Relaxed structures: Ag3Cu3Ga2

In Ag3Cu3Ga2, every Ag atom was replaced by Ni or Pt. Each began in the structure of Ag3Cu3Ga2, and the atoms and the lattice relaxed within its symmetry.

Ag3Cu3Ga2 (Pmmm), relaxed in r2SCAN (our DFT code):
{"group": "Pmmm", "cell": {"a": 3.801, "b": 3.967, "c": 7.73}, "sites": [["Ag", "1a", 0, 0, 0], ["Ag", "1c", 0, 0, 0.5], ["Ag", "1f", 0.5, 0.5, 0], ["Cu", "1h", 0.5, 0.5, 0.5], ["Cu", "2s", 0.5, 0, 0.2592], ["Ga", "2r", 0, 0.5, 0.2625]]}

Ag3Cu3Ga2 (Pmmm), relaxed in PBEsol (our DFT code):
{"group": "Pmmm", "cell": {"a": 3.792, "b": 3.929, "c": 7.658}, "sites": [["Ag", "1a", 0, 0, 0], ["Ag", "1c", 0, 0, 0.5], ["Ag", "1f", 0.5, 0.5, 0], ["Cu", "1h", 0.5, 0.5, 0.5], ["Cu", "2s", 0.5, 0, 0.2588], ["Ga", "2r", 0, 0.5, 0.2613]]}

Ag3Cu3Ga2 (Pmmm), relaxed in BEEF-vdW (VASP):
{"group": "Pmmm", "cell": {"a": 3.885, "b": 4.076, "c": 7.914}, "sites": [["Ag", "1a", 0, 0, 0], ["Ag", "1c", 0, 0, 0.5], ["Ag", "1f", 0.5, 0.5, 0], ["Cu", "1h", 0.5, 0.5, 0.5], ["Cu", "2s", 0.5, 0, 0.2587], ["Ga", "2r", 0, 0.5, 0.2625]]}

Ag3Cu3Ga2 (Pmmm), relaxed in HSE06 (our DFT code):
{"group": "Pmmm", "cell": {"a": 3.78, "b": 4.03, "c": 7.871}, "sites": [["Ag", "1a", 0, 0, 0], ["Ag", "1c", 0, 0, 0.5], ["Ag", "1f", 0.5, 0.5, 0], ["Cu", "1h", 0.5, 0.5, 0.5], ["Cu", "2s", 0.5, 0, 0.257], ["Ga", "2r", 0, 0.5, 0.2618]]}

Ni3Cu3Ga2 (Pmmm), relaxed in PBEsol (our DFT code):
{"group": "Pmmm", "cell": {"a": 3.607, "b": 3.655, "c": 6.924}, "sites": [["Cu", "1h", 0.5, 0.5, 0.5], ["Cu", "2r", 0, 0.5, 0.2483], ["Ga", "2s", 0.5, 0, 0.2434], ["Ni", "1a", 0, 0, 0], ["Ni", "1c", 0, 0, 0.5], ["Ni", "1f", 0.5, 0.5, 0]]}

Ni3Cu3Ga2 (Pmmm), relaxed in BEEF-vdW (VASP):
{"group": "Pmmm", "cell": {"a": 3.694, "b": 3.747, "c": 7.049}, "sites": [["Cu", "1h", 0.5, 0.5, 0.5], ["Cu", "2r", 0, 0.5, 0.2479], ["Ga", "2s", 0.5, 0, 0.2427], ["Ni", "1a", 0, 0, 0], ["Ni", "1c", 0, 0, 0.5], ["Ni", "1f", 0.5, 0.5, 0]]}

Ni3Cu3Ga2 (Pmmm), relaxed in HSE06 (our DFT code):
{"group": "Pmmm", "cell": {"a": 3.648, "b": 3.73, "c": 6.894}, "sites": [["Cu", "1h", 0.5, 0.5, 0.5], ["Cu", "2r", 0, 0.5, 0.2474], ["Ga", "2s", 0.5, 0, 0.2407], ["Ni", "1a", 0, 0, 0], ["Ni", "1c", 0, 0, 0.5], ["Ni", "1f", 0.5, 0.5, 0]]}

Pt3Cu3Ga2 (Pmmm), relaxed in PBEsol (our DFT code):
{"group": "Pmmm", "cell": {"a": 3.861, "b": 3.883, "c": 7.162}, "sites": [["Cu", "1h", 0.5, 0.5, 0.5], ["Cu", "2r", 0, 0.5, 0.2556], ["Ga", "2s", 0.5, 0, 0.2508], ["Pt", "1a", 0, 0, 0], ["Pt", "1c", 0, 0, 0.5], ["Pt", "1f", 0.5, 0.5, 0]]}

Pt3Cu3Ga2 (Pmmm), relaxed in BEEF-vdW (VASP):
{"group": "Pmmm", "cell": {"a": 3.935, "b": 3.986, "c": 7.294}, "sites": [["Cu", "1h", 0.5, 0.5, 0.5], ["Cu", "2r", 0, 0.5, 0.2556], ["Ga", "2s", 0.5, 0, 0.2494], ["Pt", "1a", 0, 0, 0], ["Pt", "1c", 0, 0, 0.5], ["Pt", "1f", 0.5, 0.5, 0]]}

Pt3Cu3Ga2 (Pmmm), relaxed in HSE06 (our DFT code):
{"group": "Pmmm", "cell": {"a": 3.865, "b": 3.94, "c": 7.216}, "sites": [["Cu", "1h", 0.5, 0.5, 0.5], ["Cu", "2r", 0, 0.5, 0.255], ["Ga", "2s", 0.5, 0, 0.2475], ["Pt", "1a", 0, 0, 0], ["Pt", "1c", 0, 0, 0.5], ["Pt", "1f", 0.5, 0.5, 0]]}

Pt3Cu3Ga2 (Pmmm), held on the lattice of Ag3Cu3Ga2, relaxed in r2SCAN (our DFT code):
{"group": "Pmmm", "cell": {"a": 3.801, "b": 3.966, "c": 7.73}, "sites": [["Cu", "1h", 0.5, 0.5, 0.5], ["Cu", "2s", 0.5, 0, 0.2525], ["Ga", "2r", 0, 0.5, 0.2467], ["Pt", "1a", 0, 0, 0], ["Pt", "1c", 0, 0, 0.5], ["Pt", "1f", 0.5, 0.5, 0]]}

Pt3Cu3Ga2 (Pmmm), held on the lattice of Ag3Cu3Ga2, relaxed in PBEsol (our DFT code):
{"group": "Pmmm", "cell": {"a": 3.792, "b": 3.929, "c": 7.658}, "sites": [["Cu", "1h", 0.5, 0.5, 0.5], ["Cu", "2s", 0.5, 0, 0.2524], ["Ga", "2r", 0, 0.5, 0.2481], ["Pt", "1a", 0, 0, 0], ["Pt", "1c", 0, 0, 0.5], ["Pt", "1f", 0.5, 0.5, 0]]}

Pt3Cu3Ga2 (Pmmm), held on the lattice of Ag3Cu3Ga2, relaxed in BEEF-vdW (VASP):
{"group": "Pmmm", "cell": {"a": 3.885, "b": 4.076, "c": 7.914}, "sites": [["Cu", "1h", 0.5, 0.5, 0.5], ["Cu", "2s", 0.5, 0, 0.2517], ["Ga", "2r", 0, 0.5, 0.244], ["Pt", "1a", 0, 0, 0], ["Pt", "1c", 0, 0, 0.5], ["Pt", "1f", 0.5, 0.5, 0]]}

Pt3Cu3Ga2 (Pmmm), held on the lattice of Ag3Cu3Ga2, relaxed in HSE06 (our DFT code):
{"group": "Pmmm", "cell": {"a": 3.781, "b": 4.029, "c": 7.871}, "sites": [["Cu", "1h", 0.5, 0.5, 0.5], ["Cu", "2s", 0.5, 0, 0.2505], ["Ga", "2r", 0, 0.5, 0.2414], ["Pt", "1a", 0, 0, 0], ["Pt", "1c", 0, 0, 0.5], ["Pt", "1f", 0.5, 0.5, 0]]}
